Monoclinic HfTi3Mo2C4N2 from first principles

HfTi3Mo2C4N2 was modelled from Hf2NbC2N (Imm2; itself made from HfC by substitution) by replacing Nb by Mo, then replacing 75% of the Hf by Ti in an ordered pattern.

Method
The geometry is from r2SCAN (our DFT code, 500 eV cutoff) under symmetry constraints. Values from the hybrid HSE06 (our DFT code) and PBEsol (our DFT code) follow a separate relaxation.

Computing times, on virtual CPUs of a shared AMD EPYC server
Method | k-points | One run
r2SCAN (our DFT code) | 7×7×7 | 2.5 min on 1 CPU
r2SCAN (VASP) | 7×7×7 | not given
PBEsol (our DFT code) | 7×7×7 | 1.9 min on 1 CPU
r2SCAN+SOC (our DFT code) | 7×7×7 | 3.3 min on 2 CPUs
TM (VASP) | 7×7×7 | not given
HSE06 (our DFT code) | 7×7×7 | 2 min on 8 CPUs
One run is the wall time to compute the 12-atom cell from scratch, at fixed geometry with those k-points, plus any analysis of its bands, orbitals and charges, which differs between methods.

The formation energy's elemental references include diamond-cubic C. HSE06 tends to make a metal's bands too wide and its moments too large, so a GGA is often nearer to measurement. The density of states is a broadened average over interpolated bands, and can be 20% or more from the value at the Fermi level itself.

Structure
{"space_group": "C2 (No. 5)", "abc_angstrom": [5.3, 9.391, 5.297], "angles": [90, 108.55, 90], "sites": [["C", "4c", 0.2451, 0.0029, 0.7441], ["C", "4c", 0.2555, 0.1673, 0.2556], ["N", "4c", 0.2432, 0.8262, 0.2525], ["Mo", "2a", 0, 0.0117, 0], ["Mo", "2b", 0, 0.5131, 0.5], ["Ti", "2a", 0, 0.6629, 0], ["Ti", "2b", 0, 0.1603, 0.5], ["Ti", "2b", 0, 0.827, 0.5], ["Hf", "2a", 0, 0.3319, 0]]}

Properties
Formation energy (eV/atom): r2SCAN gives −0.990, HSE06 gives −0.914, PBEsol gives −0.938
Volume per atom (Å³): r2SCAN gives 10.41, HSE06 gives 10.24, PBEsol gives 10.18
Density of states within 0.4 eV of E_F (states/eV per atom): r2SCAN gives 0.35, HSE06 gives 0.26, PBEsol gives 0.37

It has no band gap in r2SCAN, and the states at the Fermi level are mainly Mo d and Ti d. It has none in HSE06 either.

Stability
At 0 K, PBEsol finds it unstable, with imaginary vibration at the zone centre (down to 203i cm⁻¹).